Relaxed structures: Pb2CdSe2Te

One point defect at a time was put into Pb2CdSe2Te: Cd vacancy; Te-on-Pb antisite. The perfect cell has 24 atoms. Its lattice was held, and the atoms relaxed.

Pb2CdSe2Te (P-3m1), relaxed in r2SCAN (VASP):
{"group": "P-3m1", "cell": {"a": 4.334, "c": 10.636}, "sites": [["Cd", "1a", 0, 0, 0], ["Pb", "2d", "1/3", "2/3", 0.3109], ["Se", "2d", "1/3", "2/3", 0.8595], ["Te", "1b", 0, 0, 0.5]]}

Pb2CdSe2Te (P-3m1), relaxed in PBEsol (VASP):
{"group": "P-3m1", "cell": {"a": 4.288, "c": 10.475}, "sites": [["Cd", "1a", 0, 0, 0], ["Pb", "2d", "1/3", "2/3", 0.3106], ["Se", "2d", "1/3", "2/3", 0.8602], ["Te", "1b", 0, 0, 0.5]]}

Pb2CdSe2Te (P-3m1), relaxed in BEEF-vdW (VASP):
{"group": "P-3m1", "cell": {"a": 4.408, "c": 10.808}, "sites": [["Cd", "1a", 0, 0, 0], ["Pb", "2d", "1/3", "2/3", 0.6886], ["Se", "2d", "1/3", "2/3", 0.1413], ["Te", "1b", 0, 0, 0.5]]}

A neutral Cd vacancy in Pb2CdSe2Te (P-3m1), 24-atom cell, relaxed in r2SCAN (VASP):
{"group": "P-3m1", "cell": {"a": 8.668, "c": 10.636}, "sites": [["Cd", "3e", 0, 0.5, 0], ["Pb", "2d", "1/3", "2/3", 0.3045], ["Pb", "6i", 0.1654, 0.3308, 0.6921], ["Se", "2d", "1/3", "2/3", 0.8555], ["Se", "6i", 0.1778, 0.3557, 0.1466], ["Te", "1b", 0, 0, 0.5], ["Te", "3f", 0, 0.5, 0.5]]}

A neutral Cd vacancy in Pb2CdSe2Te (P-3m1), 24-atom cell, relaxed in PBEsol (VASP):
{"group": "P-3m1", "cell": {"a": 8.576, "c": 10.475}, "sites": [["Cd", "3e", 0, 0.5, 0], ["Pb", "2d", "1/3", "2/3", 0.3047], ["Pb", "6i", 0.1654, 0.3307, 0.6923], ["Se", "2d", "1/3", "2/3", 0.8573], ["Se", "6i", 0.176, 0.3521, 0.1446], ["Te", "1b", 0, 0, 0.5], ["Te", "3f", 0, 0.5, 0.5]]}

A neutral Cd vacancy in Pb2CdSe2Te (P-3m1), 24-atom cell, relaxed in BEEF-vdW (VASP):
{"group": "P-3m1", "cell": {"a": 8.816, "c": 10.808}, "sites": [["Cd", "3e", 0, 0.5, 0], ["Pb", "2d", "1/3", "2/3", 0.3028], ["Pb", "6i", 0.1656, 0.3312, 0.6913], ["Se", "2d", "1/3", "2/3", 0.8541], ["Se", "6i", 0.1768, 0.3537, 0.1462], ["Te", "1b", 0, 0, 0.5], ["Te", "3f", 0, 0.5, 0.5]]}

A neutral Te-on-Pb antisite in Pb2CdSe2Te (P-3m1), 24-atom cell, relaxed in r2SCAN (VASP):
24
Lattice="8.6685 0 0 -4.3342 7.5071 0 0 0 10.6355" pbc="T T T"
Cd 8.637 0.025 0.012
Cd 2.127 3.763 0.012
Se -0.364 2.709 1.453
Se 4.034 2.404 1.624
Se 2.122 6.279 1.561
Se -2.235 6.56 1.624
Te 2.195 1.232 3.248
Pb 6.468 1.269 3.322
Pb -0.035 5.019 3.322
Pb 4.295 5.024 3.305
Te 0.095 0.043 5.23
Te 2.174 3.645 5.23
Te 6.465 3.771 5.362
Te 0.17 7.406 5.589
Pb 0.004 2.497 7.278
Pb 4.316 2.463 7.32
Pb -2.145 6.287 7.32
Pb 2.237 6.212 7.36
Se 6.521 1.124 9.133
Se 0.117 5.046 9.133
Se 2.114 1.278 9.167
Se 4.481 4.917 9.36
Cd -2.109 3.717 10.433
Cd 4.317 0.007 10.592

A neutral Te-on-Pb antisite in Pb2CdSe2Te (P-3m1), 24-atom cell, relaxed in PBEsol (VASP):
24
Lattice="8.576 0 0 -4.288 7.427 0 0 0 10.475" pbc="T T T"
Cd 8.539 0.036 0.034
Cd 2.092 3.722 0.034
Se -0.3 2.645 1.425
Se 2.114 6.203 1.503
Se 4.05 2.389 1.582
Se -2.191 6.434 1.582
Te 2.141 1.236 3.213
Pb 4.271 4.958 3.243
Pb 6.394 1.251 3.284
Pb -0.034 4.973 3.284
Te 0.103 0.045 5.143
Te 2.153 3.597 5.143
Te 6.402 3.728 5.279
Te 0.124 7.352 5.431
Pb 4.266 2.446 7.239
Pb -0.004 2.475 7.202
Pb -2.132 6.218 7.239
Pb 2.188 6.16 7.233
Se 6.451 1.123 8.981
Se 0.106 4.988 8.981
Se 2.104 1.257 9.05
Se 4.407 4.879 9.156
Cd -2.122 3.698 10.341
Cd 4.278 0.002 10.453

A neutral Te-on-Pb antisite in Pb2CdSe2Te (P-3m1), 24-atom cell, relaxed in BEEF-vdW (VASP):
24
Lattice="8.8163 0 0 -4.4081 7.6351 0 0 0 10.8075" pbc="T T T"
Se -0.371 2.756 1.5
Se 2.162 6.384 1.608
Se 4.087 2.443 1.677
Se -2.279 6.687 1.677
Te 2.217 1.262 3.305
Pb 6.582 1.292 3.369
Pb -0.035 5.102 3.369
Pb 4.361 5.114 3.374
Te 0.091 0.048 5.326
Te 2.205 3.71 5.326
Te 6.577 3.834 5.457
Te 0.161 7.539 5.663
Pb 0.001 2.541 7.393
Pb 4.391 2.499 7.418
Pb -2.175 6.396 7.418
Pb 2.261 6.326 7.465
Se 6.637 1.135 9.281
Se 2.153 1.299 9.314
Se 0.128 5.132 9.281
Se 4.57 4.993 9.49
Cd -2.143 3.779 10.623
Cd 4.393 0.005 10.755
Cd 8.792 0.002 10.792
Cd 2.187 3.832 10.792
